Relaxed structures: BN

Biaxial strain was applied to a sheet of BN in its plane. Positive strain is tensile. Only the atoms relaxed in the strained cells.

A sheet of BN, relaxed in PBE (GPAW):
2
Lattice="2.5115 0 0 -1.2557 2.175 0 0 0 13" pbc="T T F"
B 0 0 6.5
N 0 1.45 6.5

A sheet of BN, +0.75% biaxial strain in its plane, relaxed in PBE (GPAW):
2
Lattice="2.5303 0 0 -1.2651 2.1913 0 0 0 13" pbc="T T F"
B 0 0 6.5
N 0 1.461 6.5

A sheet of BN, +1.5% biaxial strain in its plane, relaxed in PBE (GPAW):
2
Lattice="2.5491 0 0 -1.2746 2.2076 0 0 0 13" pbc="T T F"
B 0 0 6.5
N 0 1.472 6.5

A sheet of BN, +2.25% biaxial strain in its plane, relaxed in PBE (GPAW):
2
Lattice="2.568 0 0 -1.284 2.2239 0 0 0 13" pbc="T T F"
B 0 0 6.5
N 0 1.483 6.5
